Relaxed structures: Al4CO4

The amount of Pb in Al4CO4 was varied, by putting it in place of one Al atom (site 3 of 3) in cells of 72, 36 and 18 atoms. In each cell the atoms and the lattice relaxed.

Al4CO4 (Cmc21), relaxed in r2SCAN+rVV10 (our DFT code):
{"group": "Cmc2_1", "cell": {"a": 5.737, "b": 8.51, "c": 9.079}, "sites": [["Al", "4a", 0, 0.061, 0.001], ["Al", "4a", 0, 0.3986, 0.0813], ["Al", "8b", 0.2287, 0.335, 0.7912], ["C", "4a", 0, 0.195, 0.1756], ["O", "4a", 0, 0.1938, 0.8449], ["O", "4a", 0, 0.4412, 0.7015], ["O", "8b", 0.245, 0.0659, 0.4671]]}

Al4CO4 (Cmc21), relaxed in LDA (CP2K):
{"group": "Cmc2_1", "cell": {"a": 5.704, "b": 8.442, "c": 9.012}, "sites": [["Al", "4a", 0, 0.061, 0.0019], ["Al", "4a", 0, 0.3975, 0.0812], ["Al", "8b", 0.2296, 0.3348, 0.7908], ["C", "4a", 0, 0.1946, 0.1756], ["O", "4a", 0, 0.1939, 0.845], ["O", "4a", 0, 0.4411, 0.7011], ["O", "8b", 0.2446, 0.0665, 0.4672]]}

Pb substituting for Al (site 3 of 3) in Al4CO4 (Cmc21), 3.12% Pb, spin-polarized, relaxed in r2SCAN+rVV10 (our DFT code):
72
Lattice="-5.8055 -8.5481 0.0141 5.7438 -8.507 -0.0534 5.721 0.0415 9.0817" pbc="T T T"
Al 2.869 -4.726 -0.018
Al 0.049 -12.013 0.589
Al 2.873 -7.591 0.708
Al -2.899 -7.758 0.777
Al -0.013 -3.374 0.755
C 0.275 -10.232 1.345
C -2.921 -5.973 1.598
C 2.842 -5.863 1.574
C -0.043 -1.619 1.571
O -0.06 -13.278 1.789
O -2.932 -9.152 1.828
O 2.914 -8.92 1.839
O -0.045 -4.734 1.866
Al 1.26 -14.196 2.609
Al 1.643 -9.862 2.605
Al 4.213 -9.868 2.629
Al 4.409 -5.618 2.611
Al 1.506 -1.384 2.64
Al -1.358 -5.681 2.653
Al 1.281 -5.647 2.66
Pb -1.368 -10.455 2.827
O 2.898 -11.076 3.123
O -0.04 -6.875 3.126
O 5.721 -6.806 3.114
O 2.367 -2.857 3.13
O 4.202 -13.353 4.208
O 1.379 -13.298 4.195
O 1.34 -9.069 4.203
O 4.317 -9.042 4.245
O 7.133 -8.999 4.189
O 4.234 -4.753 4.203
O 1.423 -4.997 4.349
O -1.504 -8.936 4.445
Al 2.814 -12.241 4.517
Al 5.721 -7.944 4.53
Al -0.051 -7.95 4.59
Al 2.722 -3.798 4.595
Al 5.712 -5.057 5.235
Al 2.823 -9.361 5.251
Al -0.089 -5.149 5.318
Al 2.815 -0.783 5.33
C 2.782 -11.096 6.112
C 5.693 -6.79 6.113
C 2.833 -2.567 6.117
C -0.08 -6.849 6.202
O 5.666 -12.234 6.284
O 2.808 -7.999 6.344
O 5.718 -3.699 6.337
O 8.544 -7.95 6.392
Al 4.365 -11.334 7.127
Al 7.006 -11.349 7.079
Al 4.086 -15.598 7.165
Al 1.217 -11.333 7.177
Al 1.504 -7.105 7.204
Al 4.127 -7.089 7.152
Al 7.261 -6.997 7.165
Al 4.395 -2.823 7.178
O 5.705 -10.128 7.568
O 2.835 -5.902 7.649
O 8.592 -5.813 7.64
O 5.693 -1.6 7.66
O 7.178 -12.274 8.631
O 4.227 -12.171 8.74
O 1.354 -7.963 8.789
O 4.276 -7.952 8.756
O 10.054 -7.86 8.755
O 7.115 -7.848 8.756
O 4.254 -3.687 8.774
O 7.173 -3.617 8.772
Al 5.732 -8.964 8.954
Al 2.861 -4.799 9.07
Al 5.711 -0.456 9.076

Pb substituting for Al (site 3 of 3) in Al4CO4 (Cmc21), 6.25% Pb, spin-polarized, relaxed in HSE06 (our DFT code):
36
Lattice="5.7974 0.0333 -0.0728 -0.05 -8.5864 -0.0327 -2.7581 4.2417 -9.1433" pbc="T T T"
Al 0.178 -3.517 -8.553
Al 3.065 0.826 -8.471
C 0.378 -1.699 -7.844
C 2.981 2.601 -7.612
O 3.106 -0.531 -7.372
O 0.041 -4.773 -7.327
Al 1.776 -1.333 -6.581
Al -1.25 2.885 -6.483
Al 1.412 2.866 -6.499
Pb -1.145 -1.937 -6.263
O 2.575 -2.8 -6.015
O 0.058 1.695 -5.997
O 1.452 -0.498 -4.971
O 1.475 -4.982 -4.865
O -1.497 -4.844 -4.911
Al 2.81 -3.817 -4.579
O -1.399 -0.428 -4.641
Al 0.045 0.595 -4.547
Al -0.029 -5.155 -3.857
Al 2.884 -0.819 -3.855
C -0.06 -6.87 -2.972
C 2.892 -2.6 -3.028
O 0.007 -3.744 -2.806
O 2.833 0.511 -2.726
Al 4.152 -7.166 -2.047
Al 1.321 -2.849 -1.968
Al 4.499 -2.827 -2.015
Al 1.506 -7.143 -1.939
O 2.855 -5.939 -1.545
O 0.023 -1.663 -1.446
O 4.339 -8.068 -0.474
O 1.482 -3.686 -0.363
O 4.361 -3.692 -0.431
O 1.381 -8.01 -0.337
Al 2.918 -4.74 -0.192
Al 0.02 -0.548 -0.015

Pb substituting for Al (site 3 of 3) in Al4CO4 (Cmc21), 6.25% Pb, spin-polarized, relaxed in PBEsol (our DFT code):
36
Lattice="5.8211 0.0351 -0.0706 -0.053 -8.5832 -0.0331 -2.7716 4.2388 -9.1562" pbc="T T T"
Al 0.171 -3.505 -8.561
Al 3.075 0.829 -8.481
C 0.361 -1.691 -7.844
C 2.992 2.601 -7.62
O 3.114 -0.54 -7.385
O 0.038 -4.771 -7.335
Al 1.773 -1.341 -6.593
Al -1.255 2.876 -6.496
Al 1.423 2.863 -6.508
Pb -1.161 -1.954 -6.265
O 2.568 -2.832 -6.047
O 0.061 1.682 -6.012
O 1.459 -0.508 -4.974
O 1.486 -4.996 -4.863
O -1.502 -4.845 -4.918
Al 2.822 -3.823 -4.581
O -1.404 -0.429 -4.643
Al 0.051 0.589 -4.55
Al -0.03 -5.156 -3.863
Al 2.894 -0.823 -3.86
C -0.065 -6.871 -2.976
C 2.905 -2.601 -3.036
O 0.009 -3.734 -2.817
O 2.841 0.514 -2.729
Al 4.166 -7.157 -2.049
Al 1.328 -2.838 -1.974
Al 4.516 -2.814 -2.02
Al 1.505 -7.132 -1.939
O 2.863 -5.924 -1.548
O 0.022 -1.646 -1.456
O 4.354 -8.057 -0.468
O 1.487 -3.672 -0.362
O 4.378 -3.68 -0.427
O 1.381 -7.998 -0.33
Al 2.927 -4.728 -0.182
Al 0.021 -0.541 -0.008

Pb substituting for Al (site 3 of 3) in Al4CO4 (Cmc21), 6.25% Pb, spin-polarized, relaxed in r2SCAN (our DFT code):
36
Lattice="5.7988 0.0357 -0.0758 -0.0537 -8.575 -0.0313 -2.7521 4.2363 -9.1436" pbc="T T T"
Al 0.179 -3.51 -8.551
Al 3.075 0.824 -8.47
C 0.391 -1.693 -7.851
C 2.983 2.6 -7.616
O 3.125 -0.537 -7.377
O 0.04 -4.766 -7.325
Al 1.789 -1.333 -6.588
Al -1.249 2.874 -6.485
Al 1.417 2.856 -6.502
Pb -1.122 -1.965 -6.24
O 2.574 -2.809 -6.02
O 0.06 1.682 -6.005
O 1.457 -0.498 -4.974
O 1.473 -4.982 -4.863
O -1.498 -4.842 -4.909
Al 2.807 -3.817 -4.576
O -1.4 -0.426 -4.635
Al 0.048 0.592 -4.548
Al -0.031 -5.147 -3.852
Al 2.884 -0.816 -3.854
C -0.066 -6.861 -2.972
C 2.891 -2.594 -3.03
O 0.006 -3.732 -2.809
O 2.83 0.515 -2.727
Al 4.149 -7.148 -2.05
Al 1.32 -2.834 -1.971
Al 4.498 -2.813 -2.019
Al 1.499 -7.125 -1.938
O 2.85 -5.916 -1.553
O 0.021 -1.646 -1.453
O 4.333 -8.051 -0.475
O 1.481 -3.67 -0.364
O 4.366 -3.682 -0.433
O 1.376 -7.992 -0.334
Al 2.917 -4.724 -0.193
Al 0.018 -0.542 -0.013

Pb substituting for Al (site 3 of 3) in Al4CO4 (Cmc21), 6.25% Pb, spin-polarized, relaxed in r2SCAN+rVV10 (our DFT code):
36
Lattice="5.7952 0.0364 -0.0773 -0.0548 -8.5443 -0.031 -2.7473 4.2211 -9.124" pbc="T T T"
Al 0.181 -3.495 -8.531
Al 3.078 0.818 -8.451
C 0.391 -1.681 -7.832
C 2.982 2.591 -7.601
O 3.135 -0.544 -7.363
O 0.039 -4.75 -7.307
Al 1.793 -1.332 -6.577
Al 1.417 2.839 -6.49
Al -1.247 2.857 -6.472
Pb -1.114 -1.974 -6.22
O 2.575 -2.811 -6.014
O 0.06 1.664 -6
O 1.458 -0.501 -4.966
O -1.497 -4.83 -4.897
O 1.472 -4.974 -4.85
Al 2.805 -3.81 -4.564
O -1.399 -0.43 -4.626
Al 0.049 0.584 -4.538
Al -0.032 -5.129 -3.842
Al 2.882 -0.812 -3.848
C -0.068 -6.838 -2.965
C 2.889 -2.586 -3.024
O 0.007 -3.712 -2.807
O 2.827 0.518 -2.723
Al 4.143 -7.115 -2.047
Al 1.319 -2.814 -1.968
Al 4.496 -2.794 -2.016
Al 1.496 -7.092 -1.933
O 2.846 -5.881 -1.556
O 0.02 -1.625 -1.458
O 4.327 -8.016 -0.474
O 4.366 -3.665 -0.433
O 1.48 -3.646 -0.362
O 1.373 -7.956 -0.33
Al 2.914 -4.699 -0.191
Al 0.018 -0.533 -0.011

Pb substituting for Al (site 3 of 3) in Al4CO4 (Cmc21), 12.5% Pb, spin-polarized, relaxed in HSE06 (our DFT code):
18
Lattice="-2.9766 -4.3085 0.0664 -2.8996 4.2571 0.1143 0.2858 -0.0518 -9.3907" pbc="T T T"
Al -2.509 0.713 -8.624
C -2.361 2.566 -7.931
O -2.662 -0.512 -7.37
Al -3.996 -1.334 -6.54
Pb -3.988 2.314 -6.324
O -3.177 -2.76 -5.915
O -4.381 -0.508 -4.916
O -1.376 -0.615 -4.626
Al -2.994 -3.795 -4.484
Al -2.939 -0.878 -3.792
C -2.972 -2.617 -2.904
O -2.958 0.509 -2.709
Al -1.589 1.399 -1.957
Al -4.229 1.423 -1.84
O -2.87 2.621 -1.444
O -1.396 0.514 -0.364
O -4.336 0.557 -0.239
Al -2.805 3.791 -0.075

Pb substituting for Al (site 3 of 3) in Al4CO4 (Cmc21), 12.5% Pb, spin-polarized, relaxed in PBEsol (our DFT code):
18
Lattice="-2.991 -4.3039 0.0661 -2.9093 4.2496 0.1105 0.2801 -0.0477 -9.3976" pbc="T T T"
Al -2.526 0.725 -8.63
C -2.395 2.573 -7.927
O -2.683 -0.51 -7.375
Al -4.027 -1.336 -6.551
Pb -4.014 2.297 -6.344
O -3.208 -2.782 -5.94
O -4.394 -0.51 -4.92
O -1.371 -0.634 -4.622
Al -3.001 -3.799 -4.486
Al -2.95 -0.884 -3.799
C -2.985 -2.619 -2.909
O -2.968 0.514 -2.72
Al -1.593 1.404 -1.963
Al -4.247 1.43 -1.847
O -2.88 2.633 -1.452
O -1.402 0.525 -0.362
O -4.354 0.565 -0.237
Al -2.814 3.795 -0.066

Pb substituting for Al (site 3 of 3) in Al4CO4 (Cmc21), 12.5% Pb, spin-polarized, relaxed in r2SCAN (our DFT code):
18
Lattice="-2.9796 -4.3052 0.071 -2.8954 4.2489 0.1171 0.2974 -0.0497 -9.3971" pbc="T T T"
Al -2.491 0.709 -8.624
C -2.343 2.565 -7.941
O -2.644 -0.516 -7.368
Al -3.984 -1.337 -6.544
Pb -3.962 2.277 -6.303
O -3.179 -2.773 -5.921
O -4.375 -0.513 -4.916
O -1.375 -0.619 -4.616
Al -2.995 -3.796 -4.48
Al -2.939 -0.878 -3.786
C -2.975 -2.615 -2.903
O -2.959 0.513 -2.71
Al -1.588 1.406 -1.961
Al -4.228 1.428 -1.837
O -2.868 2.632 -1.452
O -1.396 0.521 -0.366
O -4.33 0.558 -0.235
Al -2.8 3.791 -0.074

Pb substituting for Al (site 3 of 3) in Al4CO4 (Cmc21), 12.5% Pb, spin-polarized, relaxed in r2SCAN+rVV10 (our DFT code):
18
Lattice="-2.9783 -4.2896 0.0725 -2.8917 4.2317 0.117 0.3 -0.0478 -9.3723" pbc="T T T"
Al -2.484 0.707 -8.596
C -2.344 2.561 -7.917
O -2.634 -0.52 -7.345
Al -3.978 -1.337 -6.527
Pb -3.953 2.251 -6.281
O -3.176 -2.777 -5.914
O -4.37 -0.518 -4.9
O -1.373 -0.626 -4.604
Al -2.993 -3.79 -4.466
Al -2.937 -0.875 -3.775
C -2.974 -2.607 -2.894
O -2.956 0.517 -2.705
Al -1.587 1.409 -1.957
Al -4.224 1.43 -1.83
O -2.866 2.636 -1.454
O -1.396 0.528 -0.363
O -4.324 0.561 -0.229
Al -2.797 3.786 -0.071

Pb substituting for Al (site 3 of 3) in Al4CO4 (Cmc21), 12.5% Pb, spin-polarized, relaxed in LDA (CP2K):
18
Lattice="-2.9609 -4.2425 0.0658 -2.8848 4.1922 0.105 0.2723 -0.0421 -9.2668" pbc="T T T"
Al -2.503 0.73 -8.5
C -2.404 2.551 -7.802
O -2.665 -0.513 -7.274
Al -4.007 -1.326 -6.462
Pb -4.004 2.285 -6.284
O -3.175 -2.752 -5.871
O -4.353 -0.511 -4.848
O -1.356 -0.639 -4.575
Al -2.968 -3.752 -4.422
Al -2.92 -0.874 -3.748
C -2.951 -2.585 -2.869
O -2.934 0.515 -2.687
Al -1.571 1.398 -1.94
Al -4.208 1.421 -1.826
O -2.851 2.611 -1.437
O -1.386 0.531 -0.352
O -4.31 0.567 -0.229
Al -2.789 3.751 -0.054
